Ta2GeB (P63/mmc)

Ta2GeB was derived from Ta2GaB (P63/mmc) by replacing Ga by Ge.

Our DFT code relaxed the cell in r2SCAN, with our DFT code's soft PAW datasets, plane waves to 500 eV, Gaussian smearing of 0.1 eV. A copy was also relaxed with the hybrid HSE06 (our DFT code) and PBEsol (our DFT code).

Computing times, on virtual CPUs of a shared AMD EPYC server
Method | k-points | One run
r2SCAN (our DFT code) | 15×15×3 | 45 s on 1 CPU
PBEsol (our DFT code) | 15×15×3 | 29 s on 1 CPU
SCAN (VASP) | 15×15×3 | not given
HSE06 (our DFT code) | 12×12×3 | 33 s on 6 CPUs
HISS+SOC (our DFT code) | 12×12×3 | 86 s on 16 CPUs
One run is the wall time to compute the 8-atom cell from scratch, at fixed geometry with those k-points, plus any analysis of its bands, orbitals and charges, which differs between methods.

The resistivity is only the part that phonons cause in a perfect, ordered crystal, by the Boltzmann equation with harmonic phonons and no thermal expansion. In tests, half of 74 compounds measured 1.1 to 2 times r2SCAN's value, or 1.2 to 2.1 times PBEsol's, in part from their defects. A quarter measured more, carbides often several times as much, and a few about a third less than was computed. Spin-orbit coupling is left out, and can matter with Ta: in tests with Ta, W, Re, Ir and Pt, leaving it out put the resistivity 4 to 36% low. The mean over directions is the inverse of the mean conductivity, and is near a polycrystal's value. HSE06 tends to make a metal's bands too wide and its moments too large, so a GGA is often nearer to measurement.

The crystal is hexagonal (P63/mmc). Its primitive cell in POSCAR format:
Ta2GeB
1.0
3.2846 0 0
-1.6423 2.8446 0
0 0 12.5657
B Ge Ta
2 2 4
Direct
0 0 0
0 0 0.5
0.3333 0.6667 0.25
0.6667 0.3333 0.75
0.3333 0.6667 0.5976
0.6667 0.3333 0.4024
0.6667 0.3333 0.0976
0.3333 0.6667 0.9024

At 0 K, r2SCAN finds no imaginary vibration in a supercell of 400 atoms.

Formation energy (eV/atom): r2SCAN gives −0.545, HSE06 gives −0.607, PBEsol gives −0.553
Volume per atom (Å³): r2SCAN gives 14.68, HSE06 gives 14.61, PBEsol gives 14.45
Resistivity from phonons at 300 K (mean over directions), in μΩ cm: r2SCAN gives 20.9, PBEsol gives 20.2
Bulk modulus (GPa): PBEsol gives 207

It has no band gap in r2SCAN, and the states at the Fermi level are mainly Ta d. It has none in HSE06 or HISS+SOC either.